Relaxed structures: C14H24CoN2O15P4

In C14H24CoN2O15P4, every P atom was replaced by As, Sb or Bi. Each began in the structure of C14H24CoN2O15P4, and the atoms and the lattice relaxed within its symmetry.

C14H24CoN2O15P4 (C2/c), spin-polarized, relaxed in r2SCAN+rVV10 (doubtful):
{"group": "C2/c", "cell": {"a": 17.379, "b": 17.513, "c": 7.358, "beta": 90.72}, "sites": [["C", "8f", 0.0395, 0.0447, 0.7871], ["C", "8f", 0.0791, 0.0214, 0.3359], ["C", "8f", 0.1124, 0.3392, 0.4878], ["C", "8f", 0.1435, 0.12, 0.8748], ["C", "8f", 0.1533, 0.0154, 0.4059], ["C", "8f", 0.1667, 0.3871, 0.3749], ["C", "8f", 0.1862, 0.0564, 0.926], ["Co", "4e", 0, 0.2049, 0.75], ["H", "8f", 0.0008, 0.3382, 0.9708], ["H", "8f", 0.0105, 0.4416, 0.6458], ["H", "8f", 0.0496, 0.2338, 0.1282], ["H", "8f", 0.0521, 0.0769, 0.3231], ["H", "8f", 0.0984, 0.4524, 0.7877], ["H", "8f", 0.1427, 0.3928, 0.2377], ["H", "8f", 0.1665, 0.1772, 0.8892], ["H", "8f", 0.1737, 0.4438, 0.4342], ["H", "8f", 0.1838, 0.0668, 0.4458], ["H", "8f", 0.223, 0.3598, 0.3674], ["H", "8f", 0.2367, 0.198, 0.3298], ["H", "8f", 0.2434, 0.0638, 0.9832], ["N", "8f", 0.072, 0.1143, 0.807], ["O", "4e", 0, 0.4752, 0.75], ["O", "8f", 0.0303, 0.2085, 0.4735], ["O", "8f", 0.0372, 0.3741, 0.4808], ["O", "8f", 0.0749, 0.2956, 0.8247], ["O", "8f", 0.0992, 0.2487, 0.1884], ["O", "8f", 0.1466, 0.4225, 0.7946], ["O", "8f", 0.1773, 0.1988, 0.4516], ["O", "8f", 0.2188, 0.3025, 0.7692], ["P", "8f", 0.105, 0.241, 0.3998], ["P", "8f", 0.1393, 0.3365, 0.7305]]}

C14H24CoN2O15P4 (C2/c), spin-polarized, relaxed in rVV10:
{"group": "C2/c", "cell": {"a": 17.54, "b": 17.613, "c": 7.421, "beta": 90.85}, "sites": [["C", "8f", 0.0393, 0.044, 0.7872], ["C", "8f", 0.0789, 0.0221, 0.3359], ["C", "8f", 0.1126, 0.3396, 0.4889], ["C", "8f", 0.1434, 0.1192, 0.8759], ["C", "8f", 0.1529, 0.0163, 0.4058], ["C", "8f", 0.1669, 0.3874, 0.3769], ["C", "8f", 0.1859, 0.0555, 0.9263], ["Co", "4e", 0, 0.204, 0.75], ["H", "8f", 0.0012, 0.3393, 0.9721], ["H", "8f", 0.0107, 0.4431, 0.6457], ["H", "8f", 0.0503, 0.2335, 0.129], ["H", "8f", 0.052, 0.0777, 0.3231], ["H", "8f", 0.0994, 0.454, 0.7902], ["H", "8f", 0.1438, 0.3922, 0.2391], ["H", "8f", 0.1664, 0.1764, 0.8909], ["H", "8f", 0.173, 0.4445, 0.4345], ["H", "8f", 0.1832, 0.0678, 0.4451], ["H", "8f", 0.2234, 0.3608, 0.3723], ["H", "8f", 0.2382, 0.1979, 0.3245], ["H", "8f", 0.243, 0.0627, 0.9834], ["N", "8f", 0.0719, 0.1137, 0.8079], ["O", "4e", 0, 0.4769, 0.75], ["O", "8f", 0.0304, 0.2073, 0.4728], ["O", "8f", 0.0375, 0.3749, 0.4801], ["O", "8f", 0.0745, 0.2967, 0.8289], ["O", "8f", 0.1002, 0.2484, 0.188], ["O", "8f", 0.1477, 0.424, 0.7977], ["O", "8f", 0.1782, 0.1982, 0.4533], ["O", "8f", 0.2187, 0.3021, 0.7749], ["P", "8f", 0.1056, 0.2405, 0.4009], ["P", "8f", 0.1391, 0.3371, 0.7334]]}

C14H24CoN2O15As4 (C2/c), spin-polarized, relaxed in r2SCAN+rVV10 (doubtful):
{"group": "C2/c", "cell": {"a": 17.757, "b": 17.85, "c": 7.552, "beta": 90.19}, "sites": [["As", "8f", 0.1055, 0.2367, 0.3981], ["As", "8f", 0.1398, 0.3359, 0.7361], ["C", "8f", 0.0386, 0.0449, 0.7857], ["C", "8f", 0.0764, 0.02, 0.3369], ["C", "8f", 0.1078, 0.3417, 0.4828], ["C", "8f", 0.141, 0.1183, 0.8664], ["C", "8f", 0.1489, 0.0143, 0.4046], ["C", "8f", 0.1601, 0.3892, 0.3733], ["C", "8f", 0.182, 0.056, 0.9195], ["Co", "4e", 0, 0.2019, 0.75], ["H", "8f", 0.002, 0.3356, 0.9593], ["H", "8f", 0.01, 0.4423, 0.649], ["H", "8f", 0.049, 0.0741, 0.3289], ["H", "8f", 0.0532, 0.2268, 0.119], ["H", "8f", 0.0999, 0.4554, 0.7968], ["H", "8f", 0.1373, 0.3941, 0.2393], ["H", "8f", 0.1641, 0.1743, 0.8783], ["H", "8f", 0.1657, 0.4452, 0.4302], ["H", "8f", 0.178, 0.0647, 0.4466], ["H", "8f", 0.2159, 0.3634, 0.3675], ["H", "8f", 0.2369, 0.1976, 0.316], ["H", "8f", 0.2379, 0.0633, 0.9746], ["N", "8f", 0.0711, 0.1129, 0.8012], ["O", "4e", 0, 0.4754, 0.75], ["O", "8f", 0.0255, 0.1996, 0.4766], ["O", "8f", 0.0346, 0.3712, 0.4863], ["O", "8f", 0.069, 0.2916, 0.8347], ["O", "8f", 0.1028, 0.2421, 0.1709], ["O", "8f", 0.1471, 0.4277, 0.8153], ["O", "8f", 0.1843, 0.1937, 0.4579], ["O", "8f", 0.2248, 0.3003, 0.791]]}

C14H24CoN2O15As4 (C2/c), spin-polarized, relaxed in rVV10:
{"group": "C2/c", "cell": {"a": 17.94, "b": 17.976, "c": 7.644, "beta": 90.24}, "sites": [["As", "8f", 0.1061, 0.2357, 0.3991], ["As", "8f", 0.1395, 0.3362, 0.7421], ["C", "8f", 0.0384, 0.044, 0.7857], ["C", "8f", 0.0761, 0.0207, 0.3365], ["C", "8f", 0.1075, 0.3426, 0.4838], ["C", "8f", 0.1407, 0.1173, 0.8678], ["C", "8f", 0.1483, 0.0153, 0.404], ["C", "8f", 0.1609, 0.3895, 0.3778], ["C", "8f", 0.1813, 0.0548, 0.9198], ["Co", "4e", 0, 0.201, 0.75], ["H", "8f", 0.0024, 0.3369, 0.9604], ["H", "8f", 0.0106, 0.4443, 0.6496], ["H", "8f", 0.0488, 0.0748, 0.3284], ["H", "8f", 0.0535, 0.2261, 0.1195], ["H", "8f", 0.1009, 0.4571, 0.8037], ["H", "8f", 0.1401, 0.3934, 0.2426], ["H", "8f", 0.1637, 0.1731, 0.8807], ["H", "8f", 0.1654, 0.4458, 0.4325], ["H", "8f", 0.1771, 0.0658, 0.4449], ["H", "8f", 0.2166, 0.364, 0.3773], ["H", "8f", 0.237, 0.0619, 0.9747], ["H", "8f", 0.2382, 0.1985, 0.3041], ["N", "8f", 0.0709, 0.1121, 0.8023], ["O", "4e", 0, 0.4774, 0.75], ["O", "8f", 0.0256, 0.1968, 0.4766], ["O", "8f", 0.0352, 0.3723, 0.486], ["O", "8f", 0.0672, 0.2921, 0.8408], ["O", "8f", 0.103, 0.2427, 0.1694], ["O", "8f", 0.1479, 0.4293, 0.8252], ["O", "8f", 0.1862, 0.1926, 0.456], ["O", "8f", 0.2246, 0.2986, 0.8021]]}

C14H24CoN2O15As4 (C2/c), held on the lattice of C14H24CoN2O15P4, spin-polarized, relaxed in r2SCAN+rVV10 (doubtful):
{"group": "C2/c", "cell": {"a": 17.379, "b": 17.52, "c": 7.359, "beta": 90.75}, "sites": [["As", "8f", 0.1065, 0.2374, 0.399], ["As", "8f", 0.1412, 0.3394, 0.7405], ["C", "8f", 0.0399, 0.0423, 0.7845], ["C", "8f", 0.0796, 0.0239, 0.332], ["C", "8f", 0.1083, 0.3445, 0.4808], ["C", "8f", 0.1451, 0.1172, 0.8651], ["C", "8f", 0.1545, 0.018, 0.3978], ["C", "8f", 0.1622, 0.3908, 0.3663], ["C", "8f", 0.1879, 0.0536, 0.9148], ["Co", "4e", 0, 0.2015, 0.75], ["H", "8f", 0.0037, 0.339, 0.9605], ["H", "8f", 0.0101, 0.4465, 0.6464], ["H", "8f", 0.0517, 0.079, 0.3226], ["H", "8f", 0.0555, 0.2263, 0.1128], ["H", "8f", 0.0996, 0.4609, 0.8003], ["H", "8f", 0.137, 0.3974, 0.2305], ["H", "8f", 0.1685, 0.1742, 0.8788], ["H", "8f", 0.172, 0.4471, 0.4254], ["H", "8f", 0.1848, 0.0695, 0.4379], ["H", "8f", 0.2176, 0.3618, 0.3561], ["H", "8f", 0.2356, 0.1964, 0.3146], ["H", "8f", 0.2456, 0.0608, 0.9692], ["N", "8f", 0.0729, 0.1116, 0.8015], ["O", "4e", 0, 0.4802, 0.75], ["O", "8f", 0.0245, 0.1987, 0.4733], ["O", "8f", 0.0339, 0.375, 0.4822], ["O", "8f", 0.0688, 0.294, 0.8385], ["O", "8f", 0.1069, 0.2406, 0.1664], ["O", "8f", 0.1478, 0.4327, 0.8224], ["O", "8f", 0.1866, 0.1947, 0.4685], ["O", "8f", 0.2282, 0.3041, 0.8]]}

C14H24CoN2O15As4 (C2/c), held on the lattice of C14H24CoN2O15P4, spin-polarized, relaxed in rVV10:
{"group": "C2/c", "cell": {"a": 17.539, "b": 17.613, "c": 7.422, "beta": 90.87}, "sites": [["As", "8f", 0.1072, 0.2362, 0.3998], ["As", "8f", 0.1412, 0.3402, 0.7454], ["C", "8f", 0.0398, 0.0419, 0.7844], ["C", "8f", 0.0794, 0.0243, 0.3317], ["C", "8f", 0.1082, 0.3455, 0.4799], ["C", "8f", 0.1452, 0.1167, 0.8655], ["C", "8f", 0.1541, 0.0186, 0.3972], ["C", "8f", 0.1632, 0.3906, 0.3677], ["C", "8f", 0.1877, 0.0529, 0.9144], ["Co", "4e", 0, 0.2011, 0.75], ["H", "8f", 0.004, 0.3406, 0.9635], ["H", "8f", 0.0106, 0.4483, 0.6465], ["H", "8f", 0.0515, 0.0794, 0.3228], ["H", "8f", 0.0562, 0.2253, 0.1123], ["H", "8f", 0.1006, 0.4632, 0.806], ["H", "8f", 0.1395, 0.3965, 0.2305], ["H", "8f", 0.1687, 0.1737, 0.8797], ["H", "8f", 0.1727, 0.4474, 0.4249], ["H", "8f", 0.1842, 0.0702, 0.4369], ["H", "8f", 0.2184, 0.3614, 0.3618], ["H", "8f", 0.2365, 0.1968, 0.3037], ["H", "8f", 0.2453, 0.0599, 0.9684], ["N", "8f", 0.073, 0.1113, 0.802], ["O", "4e", 0, 0.4822, 0.75], ["O", "8f", 0.0244, 0.1961, 0.473], ["O", "8f", 0.0346, 0.3764, 0.4797], ["O", "8f", 0.0673, 0.2952, 0.8439], ["O", "8f", 0.1079, 0.2401, 0.164], ["O", "8f", 0.1488, 0.435, 0.8308], ["O", "8f", 0.1884, 0.1935, 0.4684], ["O", "8f", 0.2285, 0.303, 0.8103]]}
